Relaxed structures: ZrN

In ZrN, one N atom in 16 was replaced by H, C or O. All runs used one cell of 32 atoms, in which the atoms and the lattice relaxed.

H substituting for N in ZrN (Fm-3m), 1 in 16, relaxed in PBEsol (Quantum ESPRESSO):
{"group": "Im-3m", "cell": {"a": 9.101}, "sites": [["H", "2a", 0, 0, 0], ["N", "6b", 0, 0, 0.5], ["N", "24h", 0, 0.2517, 0.2517], ["Zr", "8c", 0.25, 0.25, 0.25], ["Zr", "12d", 0, 0.25, 0.5], ["Zr", "12e", 0, 0, 0.2523]]}

C substituting for N in ZrN (Fm-3m), 1 in 16, relaxed in PBEsol (Quantum ESPRESSO):
{"group": "Im-3m", "cell": {"a": 9.118}, "sites": [["C", "2a", 0, 0, 0], ["N", "6b", 0, 0, 0.5], ["N", "24h", 0, 0.2505, 0.2505], ["Zr", "8c", 0.25, 0.25, 0.25], ["Zr", "12d", 0, 0.25, 0.5], ["Zr", "12e", 0, 0, 0.2488]]}

O substituting for N in ZrN (Fm-3m), 1 in 16, relaxed in PBEsol (Quantum ESPRESSO):
{"group": "Im-3m", "cell": {"a": 9.107}, "sites": [["N", "6b", 0, 0, 0.5], ["N", "24h", 0, 0.2487, 0.2487], ["O", "2a", 0, 0, 0], ["Zr", "8c", 0.25, 0.25, 0.25], ["Zr", "12d", 0, 0.25, 0.5], ["Zr", "12e", 0, 0, 0.2591]]}
